Relaxed structures: Ti5CuSb2

The amount of Hf in Ti5CuSb2 was varied, by putting it in place of one Ti atom (6-fold site) in cells of 32 and 16 atoms. In each cell the atoms and the lattice relaxed.

Ti5CuSb2 (I4/mcm), relaxed in r2SCAN:
{"group": "I4/mcm", "cell": {"a": 10.402, "c": 5.122}, "sites": [["Cu", "4a", 0, 0, 0.25], ["Sb", "8h", 0.1638, 0.3362, 0.5], ["Ti", "4b", 0, 0.5, 0.25], ["Ti", "16k", 0.0742, 0.2139, 0]]}

Ti5CuSb2 (I4/mcm), relaxed in PBEsol:
{"group": "I4/mcm", "cell": {"a": 10.342, "c": 5.045}, "sites": [["Cu", "4a", 0, 0, 0.25], ["Sb", "8h", 0.1642, 0.3358, 0.5], ["Ti", "4b", 0, 0.5, 0.25], ["Ti", "16k", 0.074, 0.2136, 0]]}

Ti5CuSb2 (I4/mcm), relaxed in HSE06:
{"group": "I4/mcm", "cell": {"a": 10.343, "c": 5.13}, "sites": [["Cu", "4a", 0, 0, 0.25], ["Sb", "8h", 0.1638, 0.3362, 0.5], ["Ti", "4b", 0, 0.5, 0.25], ["Ti", "16k", 0.0752, 0.2174, 0]]}

Ti5CuSb2 (I4/mcm), relaxed in HSE12:
{"group": "I4/mcm", "cell": {"a": 10.317, "c": 5.131}, "sites": [["Cu", "4a", 0, 0, 0.25], ["Sb", "8h", 0.1638, 0.3362, 0.5], ["Ti", "4b", 0, 0.5, 0.25], ["Ti", "16k", 0.0755, 0.2184, 0]]}

Hf substituting for Ti (6-fold site) in Ti5CuSb2 (I4/mcm), 5% Hf, relaxed in r2SCAN:
32
Lattice="5.2092 -5.2094 -2.5805 -5.2092 -5.2094 2.5805 -0.0013 0 -10.3247" pbc="T T T"
Sb 1.712 -6.928 -10.329
Ti 2.984 -4.454 -10.336
Ti 0.753 -2.228 -10.339
Ti 0.006 -5.21 -9.081
Sb -1.737 -6.94 -7.806
Sb 1.735 -3.462 -7.804
Ti 0.755 -8.183 -7.741
Ti 2.97 -5.959 -7.743
Ti -2.978 -4.443 -7.742
Ti -0.769 -2.229 -7.743
Cu -5.2 -5.209 -6.454
Hf -0.001 -5.203 -6.453
Cu 5.198 -5.209 -6.452
Cu -0.001 -0.002 -6.453
Ti -0.757 -8.183 -5.165
Ti -2.972 -5.959 -5.163
Ti 2.976 -4.443 -5.164
Ti 0.768 -2.229 -5.162
Sb 1.736 -6.94 -5.1
Sb -1.737 -3.462 -5.102
Ti -0.008 -5.21 -3.825
Ti 0.766 -8.198 -2.571
Sb -1.714 -6.928 -2.577
Ti 2.992 -5.982 -2.569
Ti -2.986 -4.454 -2.57
Sb 1.714 -3.507 -2.58
Ti -0.754 -2.228 -2.567
Ti 0 -5.214 -1.291
Cu 0 0 -1.291
Ti -0.766 -8.198 -0.01
Ti -2.992 -5.982 -0.013
Sb -1.714 -3.507 -0.001

Hf substituting for Ti (6-fold site) in Ti5CuSb2 (I4/mcm), 5% Hf, relaxed in PBEsol:
32
Lattice="5.1789 -5.1792 -2.5419 -5.1789 -5.1792 2.5419 -0.0024 0 -10.1724" pbc="T T T"
Sb 1.704 -6.892 -10.175
Ti 2.97 -4.432 -10.184
Ti 0.743 -2.211 -10.187
Ti 0.004 -5.179 -8.946
Sb -1.734 -6.905 -7.691
Sb 1.729 -3.437 -7.689
Ti 0.746 -8.14 -7.626
Ti 2.957 -5.921 -7.628
Ti -2.967 -4.42 -7.627
Ti -0.764 -2.211 -7.628
Cu -5.171 -5.179 -6.359
Hf -0.001 -5.174 -6.358
Cu 5.168 -5.179 -6.357
Cu -0.001 -0.002 -6.358
Ti -0.749 -8.14 -5.089
Ti -2.96 -5.921 -5.088
Ti 2.964 -4.42 -5.089
Ti 0.761 -2.211 -5.088
Sb 1.731 -6.905 -5.025
Sb -1.732 -3.437 -5.027
Ti -0.007 -5.179 -3.769
Ti 0.758 -8.155 -2.532
Sb -1.707 -6.892 -2.54
Ti 2.979 -5.944 -2.529
Ti -2.973 -4.432 -2.532
Sb 1.708 -3.483 -2.543
Ti -0.746 -2.211 -2.529
Ti 0 -5.184 -1.272
Cu 0 0.001 -1.272
Ti -0.759 -8.155 -0.011
Ti -2.979 -5.944 -0.014
Sb -1.709 -3.483 0

Hf substituting for Ti (6-fold site) in Ti5CuSb2 (I4/mcm), 5% Hf, relaxed in HSE06:
32
Lattice="5.1815 -5.1808 -2.5898 -5.1815 -5.1808 2.5898 0.0031 0 -10.3532" pbc="T T T"
Sb 1.709 -6.892 -10.359
Ti 2.936 -4.422 -10.367
Ti 0.76 -2.253 -10.368
Ti 0.01 -5.182 -9.113
Ti 0.762 -8.103 -7.764
Sb -1.727 -6.904 -7.827
Ti 2.922 -5.933 -7.767
Ti -2.923 -4.41 -7.765
Sb 1.731 -3.44 -7.827
Ti -0.769 -2.251 -7.77
Cu -5.169 -5.18 -6.471
Hf 0.002 -5.174 -6.471
Cu 5.173 -5.18 -6.471
Cu 0.002 -0.001 -6.471
Ti -0.758 -8.103 -5.178
Ti -2.918 -5.933 -5.174
Ti 2.926 -4.41 -5.177
Ti 0.773 -2.251 -5.171
Sb 1.73 -6.904 -5.114
Sb -1.727 -3.44 -5.115
Ti -0.006 -5.182 -3.828
Ti 0.77 -8.117 -2.575
Sb -1.705 -6.892 -2.583
Ti 2.94 -5.958 -2.577
Ti -2.932 -4.422 -2.575
Sb 1.708 -3.487 -2.585
Ti -0.756 -2.253 -2.574
Ti 0 -5.185 -1.294
Cu 0 -0.001 -1.294
Ti -0.769 -8.117 -0.013
Ti -2.939 -5.958 -0.012
Sb -1.707 -3.487 -0.003

Hf substituting for Ti (6-fold site) in Ti5CuSb2 (I4/mcm), 5% Hf, relaxed in HSE12:
32
Lattice="5.1699 -5.1689 -2.5907 -5.1699 -5.1689 2.5907 0.0037 0 -10.3553" pbc="T T T"
Sb 1.706 -6.877 -10.362
Ti 2.921 -4.41 -10.369
Ti 0.761 -2.257 -10.371
Ti 0.011 -5.171 -9.115
Ti 0.762 -8.076 -7.766
Sb -1.723 -6.889 -7.828
Ti 2.908 -5.92 -7.769
Ti -2.908 -4.398 -7.767
Sb 1.728 -3.431 -7.828
Ti -0.769 -2.253 -7.773
Cu -5.157 -5.168 -6.472
Hf 0.002 -5.161 -6.472
Cu 5.162 -5.168 -6.472
Cu 0.002 0 -6.472
Ti -0.758 -8.076 -5.178
Ti -2.903 -5.92 -5.175
Ti 2.913 -4.398 -5.178
Ti 0.774 -2.253 -5.171
Sb 1.728 -6.889 -5.116
Sb -1.723 -3.431 -5.116
Ti -0.006 -5.171 -3.829
Ti 0.77 -8.09 -2.575
Sb -1.701 -6.877 -2.582
Ti 2.924 -5.947 -2.578
Ti -2.917 -4.41 -2.575
Sb 1.704 -3.48 -2.586
Ti -0.756 -2.257 -2.574
Ti 0 -5.172 -1.294
Cu 0 -0.002 -1.294
Ti -0.769 -8.09 -0.013
Ti -2.924 -5.947 -0.011
Sb -1.703 -3.48 -0.003

Hf substituting for Ti (6-fold site) in Ti5CuSb2 (I4/mcm), 10% Hf, relaxed in r2SCAN:
16
Lattice="0.0003 0 5.1954 5.2209 -5.2207 2.598 5.2209 5.2207 2.598" pbc="T T T"
Cu 0 -0.001 1.299
Ti 4.468 -2.994 2.585
Ti 2.228 -0.752 2.584
Sb 3.476 1.745 2.658
Cu 0 0.001 3.897
Ti 5.221 0 3.897
Sb 3.476 -1.745 5.135
Sb 6.966 1.745 5.136
Ti 5.973 -2.994 5.209
Ti 8.214 -0.752 5.209
Ti 2.228 0.752 5.209
Ti 4.468 2.993 5.209
Hf 5.221 0 6.495
Ti 8.215 0.752 7.781
Ti 5.974 2.993 7.78
Sb 6.966 -1.745 7.854

Hf substituting for Ti (6-fold site) in Ti5CuSb2 (I4/mcm), 10% Hf, relaxed in PBEsol:
16
Lattice="0.0006 0 5.1141 5.1923 -5.1917 2.5576 5.1923 5.1917 2.5576" pbc="T T T"
Cu 0 -0.001 1.279
Ti 4.448 -2.98 2.544
Ti 2.213 -0.744 2.543
Sb 3.451 1.742 2.616
Cu 0 0 3.836
Ti 5.192 0.001 3.836
Ti 5.936 -2.98 5.128
Sb 3.451 -1.742 5.055
Ti 8.172 -0.744 5.129
Ti 2.213 0.744 5.128
Sb 6.934 1.742 5.056
Ti 4.448 2.98 5.129
Hf 5.193 -0.001 6.393
Sb 6.935 -1.742 7.731
Ti 8.173 0.744 7.659
Ti 5.937 2.98 7.657

Hf substituting for Ti (6-fold site) in Ti5CuSb2 (I4/mcm), 10% Hf, relaxed in HSE06:
16
Lattice="0.0038 0 5.2092 5.1952 -5.1939 2.6084 5.1952 5.1939 2.6084" pbc="T T T"
Ti 4.436 -2.941 2.598
Ti 2.256 -0.759 2.596
Sb 3.458 1.738 2.669
Ti 5.196 0.002 3.911
Cu 5.196 5.192 3.911
Ti 5.956 -2.941 5.223
Sb 3.46 -1.737 5.152
Ti 8.136 -0.759 5.226
Ti 2.257 0.759 5.225
Sb 6.934 1.738 5.152
Ti 4.438 2.94 5.227
Cu 5.198 -5.193 6.515
Hf 5.198 -0.001 6.515
Ti 8.139 0.759 7.806
Ti 5.958 2.94 7.803
Sb 6.936 -1.737 7.879

Hf substituting for Ti (6-fold site) in Ti5CuSb2 (I4/mcm), 10% Hf, relaxed in HSE12:
16
Lattice="0.0051 0 5.2113 5.1838 -5.1817 2.6108 5.1838 5.1817 2.6108" pbc="T T T"
Ti 4.424 -2.924 2.601
Ti 2.261 -0.76 2.598
Sb 3.451 1.734 2.672
Ti 5.185 0.002 3.914
Cu 5.185 5.179 3.914
Ti 5.947 -2.924 5.226
Sb 3.454 -1.733 5.156
Ti 8.109 -0.76 5.229
Ti 2.263 0.761 5.229
Sb 6.919 1.734 5.156
Ti 4.426 2.923 5.231
Cu 5.188 -5.181 6.519
Hf 5.188 -0.001 6.519
Ti 8.112 0.761 7.81
Ti 5.95 2.923 7.807
Sb 6.922 -1.733 7.883
